Relaxed structures: Ti2HfCN2

The amount of Bi in Ti2HfCN2 was varied, by putting it in place of one Ti atom in cells of 30 and 12 atoms. In each cell the atoms and the lattice relaxed.

Bi substituting for Ti in Ti2HfCN2 (Immm), 10% Bi, relaxed in r2SCAN (VASP):
30
Lattice="4.7037 2.2367 -4.6872 4.7037 2.2367 4.6872 6.2775 -4.4857 0" pbc="T T T"
C 7.842 -0.006 -4.679
Hf 4.704 2.237 -4.671
Ti 6.269 0.038 -3.161
Ti 9.416 -0.05 -3.161
N 9.408 -2.264 -3.106
N 6.277 2.252 -3.106
N 4.71 0.001 -1.58
N 7.842 -0.006 -1.582
N 10.975 -0.013 -1.58
Ti 4.704 2.237 -1.616
Ti 7.83 -2.173 -1.534
Ti 7.855 2.161 -1.534
C 9.321 -2.237 -0.095
C 6.364 2.225 -0.095
C 6.272 -2.254 -0.011
Hf 3.14 -0.021 0.015
Hf 6.284 -0.037 -0.011
Hf 9.401 0.024 -0.011
Hf 12.545 0.009 0.015
C 9.413 2.242 -0.011
Ti 7.761 -2.246 1.53
Bi 4.704 2.237 1.536
Ti 7.924 2.233 1.53
N 4.735 -0.152 1.588
N 7.842 -0.006 1.585
N 10.95 0.14 1.588
N 9.296 -2.231 3.199
Ti 6.311 -0.049 3.194
Ti 9.374 0.036 3.194
N 6.389 2.219 3.199

Bi substituting for Ti in Ti2HfCN2 (Immm), 10% Bi, relaxed in PBEsol (Quantum ESPRESSO):
30
Lattice="4.6729 2.2195 -4.6542 4.6729 2.2195 4.6542 6.2382 -4.455 0" pbc="T T T"
C 7.792 -0.008 -4.645
Hf 4.673 2.22 -4.638
N 9.347 -2.252 -3.075
Ti 9.356 -0.058 -3.13
Ti 6.228 0.042 -3.13
N 6.237 2.236 -3.075
N 4.681 0.001 -1.58
N 7.792 -0.008 -1.584
N 10.903 -0.017 -1.58
Ti 4.673 2.22 -1.614
Ti 7.776 -2.154 -1.533
Ti 7.808 2.138 -1.533
C 9.255 -2.225 -0.099
C 6.329 2.209 -0.099
C 6.23 -2.24 -0.011
Hf 3.124 -0.021 0.018
Hf 6.245 -0.036 -0.01
Hf 9.339 0.02 -0.01
Hf 12.46 0.005 0.018
C 9.354 2.224 -0.011
Ti 7.714 -2.235 1.529
Bi 4.673 2.22 1.527
Ti 7.87 2.219 1.529
N 4.708 -0.159 1.592
N 7.792 -0.008 1.589
N 10.877 0.143 1.592
N 9.232 -2.215 3.163
Ti 6.275 -0.053 3.163
Ti 9.309 0.037 3.163
N 6.352 2.199 3.163

Bi substituting for Ti in Ti2HfCN2 (Immm), 25% Bi, relaxed in r2SCAN (VASP):
12
Lattice="-1.6113 -2.28 4.7973 1.6113 2.28 4.7973 -3.2135 4.5537 0" pbc="T T T"
Ti -1.607 2.277 1.519
Ti 0 0 3.225
N -3.123 2.287 3.305
N -0.091 2.267 3.305
C -1.695 -0.012 4.708
C -1.519 4.566 4.708
Hf -1.607 2.277 4.797
Bi 0 0 6.359
N -3.238 2.127 6.405
N 0.024 2.427 6.405
Ti -1.607 2.277 8.038
Hf 0 0 9.592

Bi substituting for Ti in Ti2HfCN2 (Immm), 25% Bi, relaxed in PBEsol (Quantum ESPRESSO):
12
Lattice="-1.6016 -2.2652 4.7568 1.6016 2.2652 4.7568 -3.1957 4.5252 0" pbc="T T T"
Ti -1.598 2.263 1.532
Ti 0 0 3.186
N -3.096 2.272 3.259
N -0.1 2.254 3.259
C -1.69 -0.011 4.662
C -1.505 4.536 4.662
Hf -1.598 2.263 4.768
Bi 0 0 6.309
N -3.219 2.113 6.366
N 0.024 2.412 6.366
Ti -1.598 2.263 7.959
Hf 0 0 9.51
